Computed properties of Zr3Ti3WN7 (Cm)

Zr3Ti3WN7 was derived from Zr3Ti3MoN7 (Cm; itself made from TiN by substitution) by replacing Mo by W.

Structure relaxed by PBE in the program VASP. Relaxed separately: the machine-learned potential MACE-MPA-0.

Computing times, on virtual CPUs of a shared server
Method | k-points | One run
PBE (VASP) | 8×8×5 | 2.9 min on 6 CPUs
r2SCAN (VASP) | 8×8×5 | 3.3 min on 8 CPUs
MACE-MPA-0 | n/a | under 1 s on 1 CPU
One run is the wall time to compute the 14-atom cell from scratch, at fixed geometry with those k-points, plus any analysis of its bands, orbitals and charges, which differs between methods.

The density of states is a broadened average over interpolated bands, and can be 20% or more from the value at the Fermi level itself.

Method | Formation energy (eV/atom) | Volume per atom (Å³) | Bulk modulus (GPa) | Density of states within 0.4 eV of E_F (states/eV per atom)
PBE | −1.443 | 10.82 | n/a | 0.45
MACE-MPA-0 | −1.483 | 10.89 | 241 | n/a

It has no band gap in PBE.

At 0 K, MACE-MPA-0 finds a vibration that is very soft or unstable.

The crystal is monoclinic (Cm). Its primitive cell in POSCAR format:
Zr3Ti3WN7
1.0
4.9295 -2.2175 -0.0159
4.9295 2.2175 -0.0159
-1.0084 0 6.933
N Ti Zr W
7 3 3 1
Direct
0.2187 0.2187 0.1519
0.4983 0.4983 0.9973
0.7775 0.7775 0.8531
0.0754 0.0754 0.7073
0.3586 0.3586 0.5691
0.637 0.637 0.4338
0.9342 0.9342 0.287
0.5719 0.5719 0.7071
0.1399 0.1399 0.4374
0.432 0.432 0.287
0.0009 0.0009 0.995
0.8559 0.8559 0.5711
0.7147 0.7147 0.1457
0.2851 0.2851 0.8573